Relaxed structures: In2CoNiSb2

Films of In2CoNiSb2 with (11-20) faces were cut to different thicknesses. Each has the bulk's composition, and bare surfaces. Indices refer to the conventional cell of the ordered crystal (R3m). On the cubic axes of the simpler crystal in which Co and Ni aren't told apart, (11-20) is of the type {110}. The in-plane lattice was held at the bulk's, and all atoms relaxed.

The (11-20) surface of In2CoNiSb2 (R3m), 4.3 Å film, relaxed in r2SCAN:
12
Lattice="7.5713 0.0001 0 -2.5155 7.1279 0 0 0 15.1703" pbc="T T F"
In 3.787 2.699 6.404
In -1.245 6.2 6.357
Sb 6.293 0.948 6.538
Sb 1.223 4.446 6.559
Ni 1.294 7.115 6.597
Co -1.228 3.54 6.71
Co -2.485 7.104 8.46
Sb 2.48 0.882 8.611
Ni 2.552 3.551 8.573
Sb 5.035 4.512 8.632
In 0.013 2.636 8.813
In 2.529 6.263 8.766

The (11-20) surface of In2CoNiSb2 (R3m), 4.3 Å film, relaxed in PBEsol:
12
Lattice="7.5303 0.0003 0 -2.5017 7.0889 0 0 0 15.1703" pbc="T T F"
In 3.772 2.684 6.4
In -1.232 6.16 6.352
Sb 6.244 0.952 6.547
Sb 1.209 4.426 6.572
Ni 1.294 7.071 6.603
Co -1.219 3.519 6.731
Co -2.47 7.064 8.439
Sb 2.46 0.882 8.598
Ni 2.545 3.526 8.568
Sb 4.993 4.497 8.623
In 0.019 2.615 8.818
In 2.522 6.228 8.77

The (11-20) surface of In2CoNiSb2 (R3m), 6.5 Å film, relaxed in r2SCAN:
18
Lattice="7.5713 0.0001 0 -2.5155 7.1279 0 0 0 17.3406" pbc="T T F"
In 3.787 2.704 6.389
Sb 1.208 4.464 6.397
In -1.284 6.234 6.401
Sb 6.297 0.935 6.462
Co -1.23 3.548 6.664
Ni 1.293 7.114 6.668
Co 7.548 0.006 8.67
Sb 2.493 0.888 8.67
In 0.067 2.649 8.67
Ni 2.531 3.558 8.67
Sb 5.09 4.449 8.67
In 2.589 6.168 8.67
Co -1.23 3.548 10.676
Ni 1.293 7.114 10.673
Sb 6.297 0.935 10.878
Sb 1.208 4.464 10.944
In -1.284 6.234 10.939
In 3.787 2.704 10.951

The (11-20) surface of In2CoNiSb2 (R3m), 6.5 Å film, relaxed in PBEsol:
18
Lattice="7.5303 0.0003 0 -2.5017 7.0889 0 0 0 17.3406" pbc="T T F"
In 3.768 2.693 6.393
Sb 1.195 4.445 6.422
In -1.283 6.197 6.409
Sb 6.253 0.936 6.486
Co -1.218 3.525 6.672
Ni 1.288 7.072 6.672
Co 7.512 0.007 8.67
Sb 2.486 0.878 8.67
In 0.073 2.634 8.67
Ni 2.524 3.535 8.67
Sb 5.064 4.422 8.67
In 2.577 6.134 8.67
Co -1.218 3.525 10.669
Ni 1.288 7.072 10.669
Sb 6.253 0.936 10.854
In 3.768 2.693 10.947
Sb 1.195 4.445 10.918
In -1.283 6.197 10.931

The (11-20) surface of In2CoNiSb2 (R3m), 8.7 Å film, relaxed in r2SCAN:
24
Lattice="7.5713 0.0001 0 -2.5155 7.1279 0 0 0 19.5108" pbc="T T F"
Sb 6.313 0.932 6.44
In 3.777 2.73 6.376
Sb 1.22 4.453 6.438
In -1.314 6.233 6.363
Ni 1.291 7.12 6.627
Co -1.247 3.561 6.664
Sb 2.488 0.887 8.611
In 2.587 6.201 8.636
In 0.032 2.645 8.67
Ni 2.532 3.557 8.745
Sb 5.079 4.458 8.665
Co -2.512 7.12 8.697
Sb 6.337 0.894 10.846
Co -1.254 3.556 10.814
In -1.225 6.209 10.841
Ni 1.274 7.121 10.766
In 3.845 2.637 10.875
Sb 1.231 4.451 10.9
Co -2.505 7.125 12.847
Ni 2.548 3.556 12.884
Sb 2.478 0.889 13.073
In -0.057 2.669 13.148
Sb 5.056 4.496 13.071
In 2.52 6.294 13.135

The (11-20) surface of In2CoNiSb2 (R3m), 8.7 Å film, relaxed in PBEsol:
24
Lattice="7.5303 0.0003 0 -2.5017 7.0889 0 0 0 19.5108" pbc="T T F"
In 3.762 2.716 6.386
In -1.306 6.193 6.376
Sb 6.272 0.934 6.468
Sb 1.207 4.43 6.462
Ni 1.287 7.077 6.64
Co -1.232 3.537 6.689
Sb 2.477 0.883 8.615
In 0.035 2.633 8.69
Ni 2.519 3.537 8.74
Sb 5.05 4.434 8.671
In 2.57 6.167 8.651
Co 5.029 7.084 8.69
Sb 6.3 0.889 10.84
Co 6.28 3.54 10.821
In -1.216 6.177 10.821
Ni 1.268 7.082 10.771
In 3.821 2.622 10.86
Sb 1.226 4.427 10.896
Co -2.483 7.081 12.822
Ni 2.538 3.532 12.871
Sb 2.457 0.885 13.049
Sb 5.021 4.479 13.043
In -0.055 2.649 13.135
In 2.511 6.26 13.125
